Tetragonal Zr2MnZn from first principles

Zr2MnZn was built from Ti2FeZn (P4/mmm) by replacing Ti by Nb, then replacing Nb by Zr, then replacing Fe by Mn.

VASP relaxed the cell in r2SCAN, with PBE PAW potentials (Mn_pv, Zn, Zr_sv), a 500 eV cutoff, Gaussian smearing of 0.1 eV. That geometry also served for LAK (VASP). A copy was also relaxed with PBEsol (GPAW) and the machine-learned potential SevenNet-l3i5.

Computing times, on virtual CPUs of a shared Intel Xeon server
Method | k-points | One run
r2SCAN (VASP) | 11×11×5 | not given
PBEsol (GPAW) | 11×11×5 | 90 s on 2 CPUs
LAK (VASP) | 11×11×5 | not given
MS1 (VASP) | 11×11×5 | not given
SevenNet-l3i5 | n/a | under 1 s on 1 CPU
PBEsol+DMFT (w2dynamics) | 16×16×8 | not given
One run is the wall time to compute the 4-atom cell from scratch, at fixed geometry with those k-points, plus any analysis of its bands, orbitals and charges, which differs between methods. DMFT's k-points and times are for primitive cells, which can have fewer atoms, and one run covers its bands and all the iterations of its loop.

The properties listed below are for a state with no moment on Mn. The formation energy's elemental references include antiferromagnetic fcc Mn. Optical values are for the mean permittivity over polarisations, from direct transitions, broadened by 0.1 eV or more, and lack excitons, local fields and phonons. They have a k-mesh of their own (20×20×10), which can leave them a few per cent off. Free electrons have Gaussian fillings of 0.2 eV here, and an assumed damping of 0.1 eV. In tests on known metals, the reflectance of orange or red light was typically 5 points off, but up to 30 in coloured ones such as copper and gold. In tests on known crystals, the index and extinction at 193 nm were typically 0.1 off, and at times 0.6. The density of states is a broadened average over interpolated bands, and can be 20% or more from the value at the Fermi level itself.

The crystal is tetragonal (P4/mmm). Its primitive cell in POSCAR format:
Zr2MnZn
1.0
3.251 0 0
0 3.251 0
0 0 6.5472
Zr Mn Zn
2 1 1
Direct
0 0 0.2325
0 0 0.7675
0.5 0.5 0
0.5 0.5 0.5

Property | Method and value
Formation energy (eV/atom) | r2SCAN gives −0.128, PBEsol gives −0.204, SevenNet-l3i5 gives −0.220
Volume per atom (Å³) | r2SCAN gives 17.30, PBEsol gives 16.73, SevenNet-l3i5 gives 17.88
Reflectance at 589 nm (%) | r2SCAN gives 51.7, PBEsol gives 55.6, LAK gives 50.1
Refractive index at 589 nm | r2SCAN gives 3.88, PBEsol gives 3.80, LAK gives 4.16
Extinction coefficient at 193 nm | r2SCAN gives 2.31, PBEsol gives 2.24, LAK gives 2.31
Density of states within 0.4 eV of E_F (states/eV per atom) | r2SCAN gives 0.66, PBEsol gives 0.78, LAK gives 0.60

It has no band gap in r2SCAN, and the states at the Fermi level are mainly Zr d and Mn d. Dynamical mean-field theory (PBEsol+DMFT in w2dynamics; U = 6 eV and J = 0.76 eV on Mn d) describes the paramagnet at 600 K. Such results depend on U and J. The paramagnet is a Fermi liquid. It has a mass enhancement of 1.2 and no large unscreened d moment.

At 0 K, SevenNet-l3i5 finds almost no stiffness against one strain.